Ho2Co3C6 (Cmmm)

The starting structure is that of Tm2Ni3B6 (Cmmm), with Tm replaced by Ho, Ni replaced by Co, and B replaced by C.

Method
VASP relaxed the atoms and the lattice in PBE, with PBE PAW potentials (C, Co, Ho_3), a 520 eV cutoff, Gaussian smearing of 0.1 eV and 5×5×8 k-points along the computed cell's own vectors. The spins are collinear and spin–orbit coupling is left out, so no moment has an orbital part. An atom's moment is the part within a sphere round it, so the atoms' moments needn't add up to the cell's.

Computing times, on virtual CPUs of a shared server
Method | k-points | Work | Runs | Total CPU time
PBE (VASP) | 5×5×8 | 1 cell of 11 atoms, relaxed | 8 | 3.7 h
A total includes any relaxation, mostly from another method's geometry, and further runs for band edges, spin states, other properties or references, whose cells and meshes can differ.

The 4f electrons of Ho are frozen in the core, as in Ho³⁺, so no computed moment includes theirs. By Hund's rules the free ion has 10 μB, from spin and orbit together, and a crystal's field can lower that. The PBE formation energy is against the pure elements, each relaxed by the same method, and has no fitted corrections. In a test on known compounds, such values lay typically 0.05 eV per atom from measured enthalpies, and over 0.18 in one case of ten.

Structure
The crystal is orthorhombic, Cmmm (No. 65), with a = 7.259 Å, b = 7.912 Å, c = 3.529 Å. These and the sites are of the conventional cell, and the computed one has 11 atoms.

Element | Site | Position | Spin moment in PBE, without the 4f electrons of Ho (μB)
C | 8q | 0.2308, 0.1545, 1/2 | 0.00
C | 4h | 0.3891, 0, 1/2 | 0.00
Co | 2d | 0, 0, 1/2 | 0.00
Co | 4g | 0.2383, 0, 0 | 0.00
Ho | 4i | 0, 0.2681, 0 | 0.00

Results
Net spin moment of the 11-atom cell, without the 4f electrons of Ho: PBE gives 0.00 μB
Formation energy: PBE gives 0.226 eV/atom
Volume: PBE gives 9.21 Å³ per atom

In PBE the state given has no atom with a moment of 0.1 μB or more, and no gap or one of under 0.1 eV. Its spins started with sizes of 2.5 μB on Co. The crystal was first relaxed from a start with parallel spins, and two other patterns of signs were then tried at that geometry. Both ended with much the same moments as the first. An order that wasn't tried may lie lower. The relaxation kept the symmetry of the atoms and their starting spins. Any distortions of under 0.02 Å were then averaged out.

As the formation energy is positive, the crystal is unstable against its elements in this method.